Relaxed structures: Y2ScInN4

In Y2ScInN4, every In atom was replaced by Al or Ga. Each began in the structure of Y2ScInN4, and the atoms and the lattice relaxed within its symmetry.

Y2ScGaN4 (R3m), relaxed in r2SCAN (VASP):
{"group": "R3m", "cell": {"a": 3.308, "c": 31.704}, "sites": [["Ga", "3a", 0, 0, 0.7479], ["N", "3a", 0, 0, 0.1172], ["N", "3a", 0, 0, 0.3773], ["N", "3a", 0, 0, 0.6309], ["N", "3a", 0, 0, 0.8734], ["Sc", "3a", 0, 0, 0.0056], ["Y", "3a", 0, 0, 0.2528], ["Y", "3a", 0, 0, 0.4949]]}

Y2ScGaN4 (R3m), held on the lattice of Y2ScInN4, relaxed in r2SCAN (VASP):
{"group": "R3m", "cell": {"a": 3.373, "c": 32.515}, "sites": [["Ga", "3a", 0, 0, 0.2518], ["N", "3a", 0, 0, 0.1266], ["N", "3a", 0, 0, 0.3696], ["N", "3a", 0, 0, 0.6231], ["N", "3a", 0, 0, 0.8823], ["Sc", "3a", 0, 0, 0.9946], ["Y", "3a", 0, 0, 0.5047], ["Y", "3a", 0, 0, 0.7472]]}
